Relaxed structures: Zn3S2Se

In Zn3S2Se, one Se atom in 6 (site 2 of 2) was replaced by P or Cl. All runs used one cell of 36 atoms, in which the atoms and the lattice relaxed.

Zn3S2Se (Cm), relaxed in PBE (VASP):
{"group": "Cm", "cell": {"a": 14.516, "b": 3.915, "c": 9.344, "beta": 105.62}, "sites": [["S", "2a", 0.0691, 0, 0.2585], ["S", "2a", 0.1819, 0.5, 0.9911], ["S", "2a", 0.3482, 0, 0.3142], ["S", "2a", 0.4026, 0, 0.9364], ["Se", "2a", 0.0125, 0, 0.6527], ["Se", "2a", 0.237, 0.5, 0.5952], ["Zn", "2a", 0.0555, 0.5, 0.1102], ["Zn", "2a", 0.1141, 0.5, 0.7318], ["Zn", "2a", 0.2223, 0, 0.4321], ["Zn", "2a", 0.2775, 0, 0.0558], ["Zn", "2a", 0.3898, 0.5, 0.7894], ["Zn", "2a", 0.4436, 0.5, 0.3786]]}

P substituting for Se (site 2 of 2) in Zn3S2Se (Cm), 1 in 6, spin-polarized, relaxed in PBE (VASP):
36
Lattice="-7.2527 -5.8004 0.0226 7.2527 -5.8004 -0.0226 -2.4737 0 9.0455" pbc="T T T"
Zn 3.882 -7.734 0.497
Zn -3.356 -5.804 0.513
Zn 3.897 -3.863 0.491
Zn 0.532 -9.657 0.988
Zn 0.532 -5.81 0.988
Zn 0.526 -1.933 0.997
S 0.357 -7.734 2.345
S 0.356 -3.871 2.344
S -6.897 -5.796 2.366
S -2.994 -9.653 2.836
S -2.994 -5.814 2.836
S -2.982 -1.933 2.845
Zn 5.485 -5.782 3.4
Zn -1.768 -3.885 3.423
Zn -1.729 -7.734 3.564
Zn 2.151 -7.734 3.879
Zn -5.101 -5.807 3.907
Zn 2.152 -3.861 3.884
Se -5.281 -7.734 5.421
Se 1.961 -5.801 5.391
Se -5.292 -3.867 5.413
P -1.455 -7.734 5.874
Se -8.683 -5.769 5.917
Se -1.43 -3.898 5.894
Zn -0.179 -9.537 6.61
Zn -0.179 -5.931 6.61
Zn -0.141 -1.933 6.62
Zn -3.422 -7.734 7.089
Zn 3.702 -5.789 7.128
Zn -3.55 -3.878 7.151
S -3.728 -9.655 8.476
S -3.728 -5.813 8.476
S -3.726 -1.933 8.478
S 0.181 -5.798 8.943
S -7.084 -7.734 8.968
S -7.072 -3.869 8.966

Cl substituting for Se (site 2 of 2) in Zn3S2Se (Cm), 1 in 6, relaxed in PBE (VASP):
36
Lattice="-7.2588 -5.9012 0.0098 7.2588 -5.9012 -0.0098 -2.4596 0 9.0727" pbc="T T T"
Zn 3.91 -7.868 0.508
Zn -3.375 -5.894 0.518
Zn 3.884 -3.941 0.508
Zn 0.548 -9.841 1.014
Zn 0.548 -5.896 1.014
Zn 0.557 -1.967 0.997
S 0.386 -7.868 2.335
S -6.881 -5.906 2.347
S 0.378 -3.93 2.338
S -2.977 -1.967 2.847
S -2.989 -9.859 2.853
S -2.989 -5.878 2.853
Zn -1.794 -7.868 3.266
Zn 5.511 -5.91 3.4
Zn -1.748 -3.925 3.41
Zn 2.165 -7.868 3.901
Zn -5.112 -5.887 3.926
Zn 2.147 -3.949 3.916
Se -5.251 -7.868 5.399
Se 1.966 -5.919 5.397
Se -5.293 -3.916 5.407
Se -8.695 -5.894 5.908
Se -1.436 -3.941 5.898
Cl -1.421 -7.868 6.013
Zn -0.144 -1.967 6.631
Zn -0.106 -9.924 6.681
Zn -0.106 -5.812 6.681
Zn 3.703 -5.915 7.157
Zn -3.555 -3.92 7.167
Zn -3.677 -7.868 7.263
S -3.696 -9.85 8.503
S -3.696 -5.887 8.503
S -3.698 -1.967 8.501
S -7.032 -7.868 8.979
S 0.213 -5.915 8.985
S -7.046 -3.92 8.995
